Relaxed structures: HfW2CN2

Hydrostatic pressure was applied to HfW2CN2. The atoms and the lattice relaxed at each pressure.

HfW2CN2 (P3m1), unstable to distortion according to a learned potential, relaxed in revTPSS (VASP):
{"group": "P3m1", "cell": {"a": 3.06, "c": 7.95}, "sites": [["C", "1a", 0, 0, 0.3281], ["Hf", "1b", "1/3", "2/3", 0.4954], ["N", "1b", "1/3", "2/3", 0.9962], ["N", "1c", "2/3", "1/3", 0.668], ["W", "1a", 0, 0, 0.8304], ["W", "1c", "2/3", "1/3", 0.1818]]}

HfW2CN2 (P3m1), at 3 GPa, relaxed in r2SCAN (VASP):
{"group": "P3m1", "cell": {"a": 3.057, "c": 7.928}, "sites": [["C", "1a", 0, 0, 0.3282], ["Hf", "1b", "1/3", "2/3", 0.4958], ["N", "1b", "1/3", "2/3", 0.9947], ["N", "1c", "2/3", "1/3", 0.6681], ["W", "1a", 0, 0, 0.8309], ["W", "1c", "2/3", "1/3", 0.1823]]}

HfW2CN2 (P3m1), at 3 GPa, relaxed in PBEsol (VASP):
{"group": "P3m1", "cell": {"a": 3.048, "c": 7.839}, "sites": [["C", "1a", 0, 0, 0.3269], ["Hf", "1b", "1/3", "2/3", 0.497], ["N", "1b", "1/3", "2/3", 0.9949], ["N", "1c", "2/3", "1/3", 0.6705], ["W", "1a", 0, 0, 0.8311], ["W", "1c", "2/3", "1/3", 0.1797]]}

HfW2CN2 (P3m1), at 6 GPa, relaxed in r2SCAN (VASP):
{"group": "P3m1", "cell": {"a": 3.048, "c": 7.906}, "sites": [["C", "1a", 0, 0, 0.3282], ["Hf", "1b", "1/3", "2/3", 0.4958], ["N", "1b", "1/3", "2/3", 0.9953], ["N", "1c", "2/3", "1/3", 0.6681], ["W", "1a", 0, 0, 0.8307], ["W", "1c", "2/3", "1/3", 0.1819]]}

HfW2CN2 (P3m1), at 6 GPa, relaxed in PBEsol (VASP):
{"group": "P3m1", "cell": {"a": 3.04, "c": 7.815}, "sites": [["C", "1a", 0, 0, 0.3269], ["Hf", "1b", "1/3", "2/3", 0.497], ["N", "1b", "1/3", "2/3", 0.9952], ["N", "1c", "2/3", "1/3", 0.6705], ["W", "1a", 0, 0, 0.8311], ["W", "1c", "2/3", "1/3", 0.1793]]}

HfW2CN2 (P3m1), at 9 GPa, relaxed in r2SCAN (VASP):
{"group": "P3m1", "cell": {"a": 3.039, "c": 7.884}, "sites": [["C", "1a", 0, 0, 0.3282], ["Hf", "1b", "1/3", "2/3", 0.4959], ["N", "1b", "1/3", "2/3", 0.9957], ["N", "1c", "2/3", "1/3", 0.6681], ["W", "1a", 0, 0, 0.8307], ["W", "1c", "2/3", "1/3", 0.1815]]}

HfW2CN2 (P3m1), at 9 GPa, relaxed in PBEsol (VASP):
{"group": "P3m1", "cell": {"a": 3.032, "c": 7.791}, "sites": [["C", "1a", 0, 0, 0.3269], ["Hf", "1b", "1/3", "2/3", 0.4971], ["N", "1b", "1/3", "2/3", 0.9956], ["N", "1c", "2/3", "1/3", 0.6705], ["W", "1a", 0, 0, 0.831], ["W", "1c", "2/3", "1/3", 0.1789]]}

HfW2CN2 (P3m1), at 12 GPa, relaxed in r2SCAN (VASP) (doubtful):
{"group": "P3m1", "cell": {"a": 3.031, "c": 7.863}, "sites": [["C", "1a", 0, 0, 0.3282], ["Hf", "1b", "1/3", "2/3", 0.4959], ["N", "1b", "1/3", "2/3", 0.996], ["N", "1c", "2/3", "1/3", 0.6681], ["W", "1a", 0, 0, 0.8306], ["W", "1c", "2/3", "1/3", 0.1812]]}

HfW2CN2 (P3m1), at 12 GPa, relaxed in PBEsol (VASP):
{"group": "P3m1", "cell": {"a": 3.024, "c": 7.769}, "sites": [["C", "1a", 0, 0, 0.3269], ["Hf", "1b", "1/3", "2/3", 0.4972], ["N", "1b", "1/3", "2/3", 0.9958], ["N", "1c", "2/3", "1/3", 0.6705], ["W", "1a", 0, 0, 0.831], ["W", "1c", "2/3", "1/3", 0.1785]]}

HfW2CN2 (P3m1), at 12 GPa, relaxed in revTPSS (VASP):
{"group": "P3m1", "cell": {"a": 3.027, "c": 7.856}, "sites": [["C", "1a", 0, 0, 0.3282], ["Hf", "1b", "1/3", "2/3", 0.4957], ["N", "1b", "1/3", "2/3", 0.9973], ["N", "1c", "2/3", "1/3", 0.6681], ["W", "1a", 0, 0, 0.8303], ["W", "1c", "2/3", "1/3", 0.1805]]}
